Relaxed structures: GaNbO4

In GaNbO4, one Nb atom in 8 was replaced by V, Mo or Ta. All runs used one cell of 48 atoms, in which the atoms and the lattice relaxed.

GaNbO4 (P2/c), relaxed in r2SCAN+D3(BJ) (our DFT code):
{"group": "P2/c", "cell": {"a": 4.602, "b": 5.557, "c": 4.938, "beta": 90.99}, "sites": [["Ga", "2e", 0, 0.1659, 0.75], ["Nb", "2f", 0.5, 0.3145, 0.25], ["O", "4g", 0.2289, 0.1127, 0.423], ["O", "4g", 0.2711, 0.3869, 0.9204]]}

GaNbO4 (P2/c), relaxed in HISS (our DFT code):
{"group": "P2/c", "cell": {"a": 4.581, "b": 5.536, "c": 4.919, "beta": 90.67}, "sites": [["Ga", "2e", 0, 0.1668, 0.75], ["Nb", "2f", 0.5, 0.3155, 0.25], ["O", "4g", 0.2288, 0.1147, 0.4213], ["O", "4g", 0.2732, 0.3859, 0.9211]]}

V substituting for Nb in GaNbO4 (P2/c), 1 in 8, relaxed in HSE06 (our DFT code):
{"group": "C2", "cell": {"a": 13.39, "b": 11.133, "c": 9.172, "beta": 132.77}, "sites": [["Ga", "4c", 0.0019, 0.4576, 0.7515], ["Ga", "4c", 0.0038, 0.9627, 0.7506], ["Ga", "4c", 0.2468, 0.7902, 0.0009], ["Ga", "4c", 0.2485, 0.7923, 0.4972], ["Nb", "2a", 0, 0.2176, 0], ["Nb", "2b", 0, 0.2156, 0.5], ["Nb", "2b", 0, 0.7175, 0.5], ["Nb", "4c", 0.2436, 0.534, 0.2486], ["Nb", "4c", 0.2498, 0.0339, 0.2498], ["O", "4c", 0.0779, 0.8098, 0.201], ["O", "4c", 0.0837, 0.5674, 0.1995], ["O", "4c", 0.0838, 0.8177, 0.7218], ["O", "4c", 0.0851, 0.0674, 0.1988], ["O", "4c", 0.0856, 0.5687, 0.6986], ["O", "4c", 0.0859, 0.318, 0.2212], ["O", "4c", 0.0866, 0.3174, 0.722], ["O", "4c", 0.0889, 0.0699, 0.7001], ["O", "4c", 0.1566, 0.6821, 0.0496], ["O", "4c", 0.1632, 0.9315, 0.5229], ["O", "4c", 0.1641, 0.6825, 0.5498], ["O", "4c", 0.1646, 0.1826, 0.0502], ["O", "4c", 0.1648, 0.1823, 0.5496], ["O", "4c", 0.1652, 0.9342, 0.0286], ["O", "4c", 0.1657, 0.4309, 0.5316], ["O", "4c", 0.1661, 0.4321, 0.0315], ["V", "2a", 0, 0.7185, 0]]}

V substituting for Nb in GaNbO4 (P2/c), 1 in 8, relaxed in PBEsol (our DFT code):
{"group": "C2", "cell": {"a": 13.393, "b": 11.133, "c": 9.181, "beta": 132.66}, "sites": [["Ga", "4c", 0.0014, 0.4574, 0.7515], ["Ga", "4c", 0.0034, 0.9605, 0.7518], ["Ga", "4c", 0.2474, 0.791, 0.0014], ["Ga", "4c", 0.2479, 0.7927, 0.4958], ["Nb", "2a", 0, 0.2173, 0], ["Nb", "2b", 0, 0.2149, 0.5], ["Nb", "2b", 0, 0.7169, 0.5], ["Nb", "4c", 0.2445, 0.5342, 0.2489], ["Nb", "4c", 0.25, 0.0348, 0.2501], ["O", "4c", 0.0781, 0.8111, 0.2028], ["O", "4c", 0.0828, 0.5689, 0.1983], ["O", "4c", 0.0846, 0.0681, 0.1988], ["O", "4c", 0.0846, 0.8179, 0.7224], ["O", "4c", 0.0849, 0.5692, 0.6987], ["O", "4c", 0.0865, 0.3178, 0.7216], ["O", "4c", 0.0868, 0.3186, 0.222], ["O", "4c", 0.0884, 0.0697, 0.7007], ["O", "4c", 0.1575, 0.682, 0.0499], ["O", "4c", 0.1629, 0.9313, 0.5231], ["O", "4c", 0.1646, 0.6821, 0.5496], ["O", "4c", 0.165, 0.1822, 0.0499], ["O", "4c", 0.1652, 0.4308, 0.5309], ["O", "4c", 0.1653, 0.9335, 0.0292], ["O", "4c", 0.1655, 0.1816, 0.55], ["O", "4c", 0.1655, 0.4315, 0.0306], ["V", "2a", 0, 0.7169, 0]]}

V substituting for Nb in GaNbO4 (P2/c), 1 in 8, relaxed in r2SCAN (our DFT code):
{"group": "C2", "cell": {"a": 13.389, "b": 11.14, "c": 9.185, "beta": 132.62}, "sites": [["Ga", "4c", 0.0015, 0.4574, 0.7512], ["Ga", "4c", 0.0035, 0.961, 0.7516], ["Ga", "4c", 0.2472, 0.7908, 0.0012], ["Ga", "4c", 0.248, 0.7925, 0.4961], ["Nb", "2a", 0, 0.2183, 0], ["Nb", "2b", 0, 0.2158, 0.5], ["Nb", "2b", 0, 0.718, 0.5], ["Nb", "4c", 0.2443, 0.5332, 0.249], ["Nb", "4c", 0.25, 0.0337, 0.25], ["O", "4c", 0.0785, 0.8114, 0.203], ["O", "4c", 0.0831, 0.5682, 0.1991], ["O", "4c", 0.0845, 0.0676, 0.199], ["O", "4c", 0.0849, 0.5688, 0.6989], ["O", "4c", 0.085, 0.8183, 0.723], ["O", "4c", 0.087, 0.318, 0.7225], ["O", "4c", 0.087, 0.3189, 0.2225], ["O", "4c", 0.0884, 0.0694, 0.7008], ["O", "4c", 0.1572, 0.6825, 0.0494], ["O", "4c", 0.1625, 0.9308, 0.5222], ["O", "4c", 0.1645, 0.6824, 0.5492], ["O", "4c", 0.1649, 0.4314, 0.03], ["O", "4c", 0.1649, 0.4303, 0.5304], ["O", "4c", 0.165, 0.9334, 0.0284], ["O", "4c", 0.1651, 0.1827, 0.0498], ["O", "4c", 0.1654, 0.182, 0.5497], ["V", "2a", 0, 0.718, 0]]}

V substituting for Nb in GaNbO4 (P2/c), 1 in 8, relaxed in r2SCAN+D3(BJ) (our DFT code):
{"group": "C2", "cell": {"a": 13.348, "b": 11.104, "c": 9.165, "beta": 132.58}, "sites": [["Ga", "4c", 0.0014, 0.4576, 0.7511], ["Ga", "4c", 0.0035, 0.9608, 0.752], ["Ga", "4c", 0.2473, 0.7907, 0.0013], ["Ga", "4c", 0.2478, 0.7924, 0.4956], ["Nb", "2a", 0, 0.2187, 0], ["Nb", "2b", 0, 0.216, 0.5], ["Nb", "2b", 0, 0.7184, 0.5], ["Nb", "4c", 0.2445, 0.5328, 0.2491], ["Nb", "4c", 0.25, 0.5335, 0.75], ["O", "4c", 0.0786, 0.8118, 0.2031], ["O", "4c", 0.0829, 0.5688, 0.1991], ["O", "4c", 0.0845, 0.068, 0.1992], ["O", "4c", 0.0848, 0.5692, 0.6991], ["O", "4c", 0.0855, 0.8187, 0.7233], ["O", "4c", 0.0872, 0.3184, 0.7225], ["O", "4c", 0.0875, 0.3193, 0.2229], ["O", "4c", 0.0884, 0.0696, 0.7012], ["O", "4c", 0.1573, 0.6823, 0.0493], ["O", "4c", 0.1621, 0.9304, 0.522], ["O", "4c", 0.1646, 0.6821, 0.549], ["O", "4c", 0.1646, 0.431, 0.0296], ["O", "4c", 0.1647, 0.43, 0.5303], ["O", "4c", 0.1649, 0.9331, 0.0284], ["O", "4c", 0.1651, 0.1824, 0.0495], ["O", "4c", 0.1655, 0.1816, 0.5494], ["V", "2a", 0, 0.718, 0]]}

V substituting for Nb in GaNbO4 (P2/c), 1 in 8, relaxed in HISS (our DFT code):
{"group": "C2", "cell": {"a": 13.326, "b": 11.066, "c": 9.127, "beta": 132.75}, "sites": [["Ga", "4c", 0.002, 0.4578, 0.7516], ["Ga", "4c", 0.004, 0.9632, 0.7505], ["Ga", "4c", 0.2466, 0.7899, 0.0008], ["Ga", "4c", 0.2486, 0.7921, 0.4976], ["Nb", "2a", 0, 0.2179, 0], ["Nb", "2b", 0, 0.2162, 0.5], ["Nb", "2b", 0, 0.7179, 0.5], ["Nb", "4c", 0.2434, 0.5339, 0.2484], ["Nb", "4c", 0.2498, 0.0336, 0.2498], ["O", "4c", 0.0779, 0.8094, 0.2004], ["O", "4c", 0.0833, 0.5674, 0.1993], ["O", "4c", 0.0839, 0.8179, 0.7221], ["O", "4c", 0.0848, 0.0673, 0.1986], ["O", "4c", 0.0853, 0.5686, 0.6983], ["O", "4c", 0.086, 0.3182, 0.2214], ["O", "4c", 0.087, 0.3177, 0.7225], ["O", "4c", 0.0888, 0.07, 0.6999], ["O", "4c", 0.1569, 0.6821, 0.0497], ["O", "4c", 0.1629, 0.9312, 0.5221], ["O", "4c", 0.1643, 0.6825, 0.5499], ["O", "4c", 0.1649, 0.9341, 0.028], ["O", "4c", 0.1649, 0.1827, 0.0503], ["O", "4c", 0.165, 0.1824, 0.5495], ["O", "4c", 0.1656, 0.4305, 0.5313], ["O", "4c", 0.1659, 0.432, 0.0313], ["V", "2a", 0, 0.7188, 0]]}

Mo substituting for Nb in GaNbO4 (P2/c), 1 in 8, spin-polarized, relaxed in HSE06 (our DFT code):
{"group": "C2", "cell": {"a": 13.464, "b": 11.114, "c": 9.189, "beta": 132.63}, "sites": [["Ga", "4c", 0.0003, 0.4582, 0.2501], ["Ga", "4c", 0.0003, 0.9575, 0.7501], ["Ga", "4c", 0.2496, 0.292, 0.4996], ["Ga", "4c", 0.2499, 0.2928, 0.999], ["Mo", "2a", 0, 0.712, 0], ["Nb", "2a", 0, 0.216, 0], ["Nb", "2b", 0, 0.2175, 0.5], ["Nb", "2b", 0, 0.7169, 0.5], ["Nb", "4c", 0.2493, 0.0346, 0.7505], ["Nb", "4c", 0.2498, 0.534, 0.7504], ["O", "4c", 0.0837, 0.81, 0.2185], ["O", "4c", 0.084, 0.3188, 0.7195], ["O", "4c", 0.0848, 0.568, 0.1965], ["O", "4c", 0.0851, 0.3174, 0.2203], ["O", "4c", 0.0851, 0.8184, 0.7204], ["O", "4c", 0.0856, 0.5683, 0.6993], ["O", "4c", 0.0859, 0.0681, 0.6993], ["O", "4c", 0.0859, 0.0663, 0.1991], ["O", "4c", 0.1633, 0.1822, 0.5496], ["O", "4c", 0.1639, 0.1826, 0.0508], ["O", "4c", 0.1641, 0.6825, 0.5511], ["O", "4c", 0.1644, 0.9336, 0.0288], ["O", "4c", 0.165, 0.9329, 0.5282], ["O", "4c", 0.1651, 0.4332, 0.0294], ["O", "4c", 0.1655, 0.4326, 0.5299], ["O", "4c", 0.1673, 0.6848, 0.0541]]}

Mo substituting for Nb in GaNbO4 (P2/c), 1 in 8, spin-polarized, relaxed in PBEsol (our DFT code):
{"group": "C2", "cell": {"a": 13.474, "b": 11.125, "c": 9.2, "beta": 132.56}, "sites": [["Ga", "4c", 0.0003, 0.4574, 0.2506], ["Ga", "4c", 0.0005, 0.9567, 0.7507], ["Ga", "4c", 0.2497, 0.2928, 0.4999], ["Ga", "4c", 0.2497, 0.2936, 0.9989], ["Mo", "2a", 0, 0.7107, 0], ["Nb", "2a", 0, 0.2154, 0], ["Nb", "2b", 0, 0.2163, 0.5], ["Nb", "2b", 0, 0.7162, 0.5], ["Nb", "4c", 0.2495, 0.0351, 0.7504], ["Nb", "4c", 0.2499, 0.5349, 0.7504], ["O", "4c", 0.0832, 0.8109, 0.2177], ["O", "4c", 0.0841, 0.3189, 0.7196], ["O", "4c", 0.0841, 0.5684, 0.1972], ["O", "4c", 0.0851, 0.5687, 0.6992], ["O", "4c", 0.0852, 0.0668, 0.1993], ["O", "4c", 0.0855, 0.8187, 0.7208], ["O", "4c", 0.0855, 0.3179, 0.2207], ["O", "4c", 0.0856, 0.0683, 0.6996], ["O", "4c", 0.1643, 0.933, 0.029], ["O", "4c", 0.1645, 0.4329, 0.0289], ["O", "4c", 0.1645, 0.1823, 0.0508], ["O", "4c", 0.1645, 0.6823, 0.5506], ["O", "4c", 0.1646, 0.182, 0.5507], ["O", "4c", 0.1647, 0.9326, 0.5278], ["O", "4c", 0.1654, 0.4323, 0.5298], ["O", "4c", 0.1667, 0.6843, 0.0529]]}

Mo substituting for Nb in GaNbO4 (P2/c), 1 in 8, spin-polarized, relaxed in r2SCAN (our DFT code):
{"group": "C2", "cell": {"a": 13.465, "b": 11.128, "c": 9.205, "beta": 132.5}, "sites": [["Ga", "4c", 0.0003, 0.9569, 0.7504], ["Ga", "4c", 0.0003, 0.4579, 0.2502], ["Ga", "4c", 0.2497, 0.2924, 0.4998], ["Ga", "4c", 0.2498, 0.2932, 0.9989], ["Mo", "2a", 0, 0.7122, 0], ["Nb", "2a", 0, 0.2165, 0], ["Nb", "2b", 0, 0.2179, 0.5], ["Nb", "2b", 0, 0.7174, 0.5], ["Nb", "4c", 0.2492, 0.0341, 0.7504], ["Nb", "4c", 0.2497, 0.5336, 0.7504], ["O", "4c", 0.0842, 0.8112, 0.2192], ["O", "4c", 0.0844, 0.5681, 0.1972], ["O", "4c", 0.0847, 0.3194, 0.7204], ["O", "4c", 0.085, 0.5683, 0.6995], ["O", "4c", 0.0853, 0.068, 0.6996], ["O", "4c", 0.0853, 0.0664, 0.1995], ["O", "4c", 0.0858, 0.3182, 0.2213], ["O", "4c", 0.086, 0.819, 0.7215], ["O", "4c", 0.1639, 0.9328, 0.0281], ["O", "4c", 0.1641, 0.1822, 0.5497], ["O", "4c", 0.1641, 0.4325, 0.0283], ["O", "4c", 0.1643, 0.9321, 0.5272], ["O", "4c", 0.1645, 0.1826, 0.0505], ["O", "4c", 0.1646, 0.6825, 0.5506], ["O", "4c", 0.1648, 0.4319, 0.5289], ["O", "4c", 0.1676, 0.6846, 0.0534]]}

Mo substituting for Nb in GaNbO4 (P2/c), 1 in 8, spin-polarized, relaxed in r2SCAN+D3(BJ) (our DFT code):
{"group": "C2", "cell": {"a": 13.426, "b": 11.094, "c": 9.186, "beta": 132.46}, "sites": [["Ga", "4c", 0.0002, 0.9568, 0.7505], ["Ga", "4c", 0.0004, 0.458, 0.2503], ["Ga", "4c", 0.2497, 0.2923, 0.4998], ["Ga", "4c", 0.2497, 0.2932, 0.9989], ["Mo", "2a", 0, 0.7123, 0], ["Nb", "2a", 0, 0.2167, 0], ["Nb", "2b", 0, 0.2181, 0.5], ["Nb", "2b", 0, 0.7177, 0.5], ["Nb", "4c", 0.249, 0.0338, 0.7503], ["Nb", "4c", 0.2497, 0.5334, 0.7504], ["O", "4c", 0.0843, 0.8116, 0.2194], ["O", "4c", 0.0844, 0.5685, 0.1974], ["O", "4c", 0.0849, 0.5687, 0.6997], ["O", "4c", 0.085, 0.3198, 0.7206], ["O", "4c", 0.0851, 0.0683, 0.6998], ["O", "4c", 0.0853, 0.0667, 0.1996], ["O", "4c", 0.0861, 0.3185, 0.2215], ["O", "4c", 0.0864, 0.8194, 0.7217], ["O", "4c", 0.1636, 0.9325, 0.028], ["O", "4c", 0.1637, 0.4322, 0.028], ["O", "4c", 0.1641, 0.9318, 0.5271], ["O", "4c", 0.1642, 0.1819, 0.5496], ["O", "4c", 0.1645, 0.1823, 0.0503], ["O", "4c", 0.1646, 0.4316, 0.5288], ["O", "4c", 0.1646, 0.6822, 0.5503], ["O", "4c", 0.1678, 0.6844, 0.0533]]}

Mo substituting for Nb in GaNbO4 (P2/c), 1 in 8, spin-polarized, relaxed in HISS (our DFT code):
{"group": "C2", "cell": {"a": 13.399, "b": 11.046, "c": 9.147, "beta": 132.6}, "sites": [["Ga", "4c", 0.0003, 0.4585, 0.25], ["Ga", "4c", 0.0003, 0.9577, 0.7501], ["Ga", "4c", 0.2495, 0.2917, 0.4994], ["Ga", "4c", 0.2499, 0.2925, 0.9991], ["Mo", "2a", 0, 0.7127, 0], ["Nb", "2a", 0, 0.2163, 0], ["Nb", "2b", 0, 0.218, 0.5], ["Nb", "2b", 0, 0.7174, 0.5], ["Nb", "4c", 0.2493, 0.0343, 0.7504], ["Nb", "4c", 0.2496, 0.5336, 0.7503], ["O", "4c", 0.0838, 0.81, 0.2191], ["O", "4c", 0.0844, 0.319, 0.7201], ["O", "4c", 0.0845, 0.568, 0.1962], ["O", "4c", 0.0852, 0.3175, 0.2206], ["O", "4c", 0.0853, 0.5683, 0.699], ["O", "4c", 0.0854, 0.8186, 0.7208], ["O", "4c", 0.0856, 0.0681, 0.699], ["O", "4c", 0.0857, 0.0662, 0.1989], ["O", "4c", 0.1635, 0.1822, 0.5495], ["O", "4c", 0.1642, 0.9335, 0.0282], ["O", "4c", 0.1642, 0.1826, 0.0509], ["O", "4c", 0.1644, 0.6824, 0.5513], ["O", "4c", 0.1648, 0.9326, 0.5277], ["O", "4c", 0.1649, 0.4331, 0.0291], ["O", "4c", 0.1654, 0.4323, 0.5295], ["O", "4c", 0.1677, 0.6851, 0.0547]]}

Ta substituting for Nb in GaNbO4 (P2/c), 1 in 8, relaxed in HSE06 (our DFT code):
{"group": "C2", "cell": {"a": 13.441, "b": 11.139, "c": 9.207, "beta": 132.64}, "sites": [["Ga", "4c", 0.0003, 0.4581, 0.2501], ["Ga", "4c", 0.0007, 0.9571, 0.249], ["Ga", "4c", 0.2494, 0.7918, 0.4986], ["Ga", "4c", 0.2499, 0.2918, 0.9999], ["Nb", "2a", 0, 0.2172, 0], ["Nb", "2b", 0, 0.2173, 0.5], ["Nb", "2b", 0, 0.7168, 0.5], ["Nb", "4c", 0.2482, 0.0329, 0.7494], ["Nb", "4c", 0.25, 0.5334, 0.75], ["O", "4c", 0.0849, 0.8179, 0.2205], ["O", "4c", 0.085, 0.3174, 0.7205], ["O", "4c", 0.0854, 0.0676, 0.6994], ["O", "4c", 0.0855, 0.5683, 0.1978], ["O", "4c", 0.0856, 0.5677, 0.6989], ["O", "4c", 0.0857, 0.3173, 0.2216], ["O", "4c", 0.0857, 0.8178, 0.7208], ["O", "4c", 0.086, 0.0683, 0.1991], ["O", "4c", 0.1639, 0.1822, 0.5513], ["O", "4c", 0.164, 0.6822, 0.5506], ["O", "4c", 0.164, 0.1823, 0.051], ["O", "4c", 0.1645, 0.4328, 0.5289], ["O", "4c", 0.1645, 0.4328, 0.0291], ["O", "4c", 0.1649, 0.6823, 0.0508], ["O", "4c", 0.1649, 0.9326, 0.5294], ["O", "4c", 0.1653, 0.9329, 0.0294], ["Ta", "2a", 0, 0.7139, 0]]}

Ta substituting for Nb in GaNbO4 (P2/c), 1 in 8, relaxed in r2SCAN (our DFT code):
{"group": "C2", "cell": {"a": 13.43, "b": 11.147, "c": 9.22, "beta": 132.5}, "sites": [["Ga", "4c", 0.0004, 0.9568, 0.2487], ["Ga", "4c", 0.0005, 0.458, 0.2503], ["Ga", "4c", 0.2494, 0.7922, 0.4985], ["Ga", "4c", 0.25, 0.7921, 0], ["Nb", "2a", 0, 0.2178, 0], ["Nb", "2b", 0, 0.218, 0.5], ["Nb", "2b", 0, 0.7175, 0.5], ["Nb", "4c", 0.2483, 0.0322, 0.7494], ["Nb", "4c", 0.25, 0.033, 0.2499], ["O", "4c", 0.0849, 0.0678, 0.6996], ["O", "4c", 0.0851, 0.5682, 0.6993], ["O", "4c", 0.0852, 0.5688, 0.1986], ["O", "4c", 0.0853, 0.0684, 0.1992], ["O", "4c", 0.0856, 0.8184, 0.2206], ["O", "4c", 0.086, 0.3184, 0.7218], ["O", "4c", 0.0864, 0.3183, 0.2223], ["O", "4c", 0.0865, 0.8186, 0.7217], ["O", "4c", 0.1634, 0.4318, 0.0279], ["O", "4c", 0.1639, 0.9317, 0.5279], ["O", "4c", 0.1639, 0.4319, 0.5283], ["O", "4c", 0.1645, 0.6819, 0.5501], ["O", "4c", 0.1646, 0.9321, 0.0286], ["O", "4c", 0.1647, 0.1821, 0.0506], ["O", "4c", 0.1647, 0.1817, 0.5511], ["O", "4c", 0.1653, 0.682, 0.0507], ["Ta", "2a", 0, 0.7143, 0]]}

Ta substituting for Nb in GaNbO4 (P2/c), 1 in 8, relaxed in PBEsol (VASP):
{"group": "C2", "cell": {"a": 13.443, "b": 11.15, "c": 9.217, "beta": 132.54}, "sites": [["Ga", "4c", 0.0003, 0.9567, 0.2487], ["Ga", "4c", 0.0004, 0.4577, 0.2504], ["Ga", "4c", 0.2496, 0.7923, 0.4988], ["Ga", "4c", 0.25, 0.2923, 0], ["Nb", "2a", 0, 0.2166, 0], ["Nb", "2b", 0, 0.2166, 0.5], ["Nb", "2b", 0, 0.7162, 0.5], ["Nb", "4c", 0.2482, 0.0334, 0.7492], ["Nb", "4c", 0.25, 0.0341, 0.25], ["O", "4c", 0.085, 0.0682, 0.6995], ["O", "4c", 0.0852, 0.5685, 0.699], ["O", "4c", 0.0852, 0.0688, 0.1989], ["O", "4c", 0.0853, 0.8182, 0.2206], ["O", "4c", 0.0854, 0.5688, 0.1986], ["O", "4c", 0.0855, 0.3179, 0.7208], ["O", "4c", 0.0858, 0.3178, 0.2215], ["O", "4c", 0.086, 0.8182, 0.7208], ["O", "4c", 0.1639, 0.4324, 0.0288], ["O", "4c", 0.1642, 0.4323, 0.529], ["O", "4c", 0.1643, 0.9322, 0.5286], ["O", "4c", 0.1646, 0.6817, 0.5506], ["O", "4c", 0.1646, 0.1814, 0.5513], ["O", "4c", 0.1646, 0.1817, 0.0509], ["O", "4c", 0.165, 0.9324, 0.0295], ["O", "4c", 0.1655, 0.6817, 0.0512], ["Ta", "2a", 0, 0.7132, 0]]}

Ta substituting for Nb in GaNbO4 (P2/c), 1 in 8, relaxed in r2SCAN+D3(BJ) (our DFT code):
{"group": "C2", "cell": {"a": 13.391, "b": 11.103, "c": 9.205, "beta": 132.48}, "sites": [["Ga", "4c", 0.0003, 0.957, 0.2487], ["Ga", "4c", 0.0004, 0.4582, 0.2503], ["Ga", "4c", 0.2495, 0.792, 0.4986], ["Ga", "4c", 0.2499, 0.2918, 0.9997], ["Nb", "2a", 0, 0.2184, 0], ["Nb", "2b", 0, 0.2185, 0.5], ["Nb", "2b", 0, 0.7178, 0.5], ["Nb", "4c", 0.2482, 0.0318, 0.7492], ["Nb", "4c", 0.25, 0.0325, 0.2499], ["O", "4c", 0.0846, 0.0683, 0.6993], ["O", "4c", 0.0851, 0.5692, 0.1988], ["O", "4c", 0.0851, 0.069, 0.1994], ["O", "4c", 0.0853, 0.569, 0.7], ["O", "4c", 0.0858, 0.8187, 0.221], ["O", "4c", 0.0863, 0.3189, 0.7218], ["O", "4c", 0.0868, 0.3188, 0.2226], ["O", "4c", 0.087, 0.819, 0.722], ["O", "4c", 0.1632, 0.4314, 0.0278], ["O", "4c", 0.1632, 0.9312, 0.5275], ["O", "4c", 0.1635, 0.4313, 0.528], ["O", "4c", 0.1643, 0.9316, 0.0284], ["O", "4c", 0.1646, 0.1812, 0.5505], ["O", "4c", 0.1648, 0.6816, 0.5504], ["O", "4c", 0.1649, 0.1816, 0.0507], ["O", "4c", 0.1652, 0.6814, 0.0503], ["Ta", "2a", 0, 0.7145, 0]]}
